Trigonal Mg3Hg2SeTe4 from first principles

This crystal was built from Cd3Hg2SeTe4 (R3m; itself made from CdTe by substitution) by replacing Cd by Mg.

How was it computed?
VASP relaxed the cell in HSE06, with PBE PAW potentials (Mg, Se, Te_GW, Hg), a 450 eV cutoff, Gaussian smearing of 0.02 eV, 25% exact exchange screened at 0.2 1/Å, and energies, forces and stresses corrected to twice the k-points along each axis by r2SCAN's change. A copy was also relaxed with r2SCAN (VASP) and the machine-learned potential SevenNet-0.

Computing times, on virtual CPUs of a shared Intel Xeon server
Method | k-points | One run
HSE06 (VASP) | 3×3×3 | 7.1 min on 4 CPUs
r2SCAN (VASP) | 7×7×7 | 4 min on 6 CPUs
SevenNet-0 | n/a | under 1 s on 1 CPU
One run is the wall time to compute the 10-atom cell from scratch, at fixed geometry with those k-points, plus any analysis of its bands, orbitals and charges, which differs between methods. Semilocal runs correct the energies, forces and stresses of HSE06 (VASP) for a coarse k-mesh, and a single run's time leaves them out.

Spin-orbit coupling is left out of the properties listed below, though the crystal holds Hg and Te. The HSE06 k-mesh is coarse, which can put its gap about 0.1 eV off.

Where are the atoms?
The crystal is trigonal (R3m). Its primitive cell in POSCAR format:
Mg3Hg2SeTe4
1.0
-2.2696 3.931 0
2.2696 3.931 0
-2.2696 -1.3103 -18.438
Se Mg Te Hg
1 3 4 2
Direct
0.748 0.504 0.7559
0.6001 0.7997 0.1996
0.1991 0.6017 0.4026
0.4038 0.1924 0.7886
0.95 0.0999 0.1499
0.5494 0.9013 0.3519
0.1484 0.7032 0.5547
0.3531 0.2939 0.9408
0.0014 0.9973 0.9959
0.7967 0.4067 0.61

What is known of its stability?
At 0 K, SevenNet-0 finds no imaginary vibration in a supercell of 40 atoms.

What does the calculation predict?
Band gap (eV): HSE06 gives 1.19, r2SCAN gives 0.77
Formation energy (eV/atom): HSE06 gives −0.766, r2SCAN gives −0.749, SevenNet-0 gives −0.641
Volume per atom (Å³): HSE06 gives 32.90, r2SCAN gives 32.95, SevenNet-0 gives 33.93
Bulk modulus (GPa): SevenNet-0 gives 36

In HSE06 the gap is direct; the valence edge is mainly Te p; the conduction edge is mainly Hg s and Te s. PBEsol in the program VASP disagrees on the band gap, giving 0.38 eV.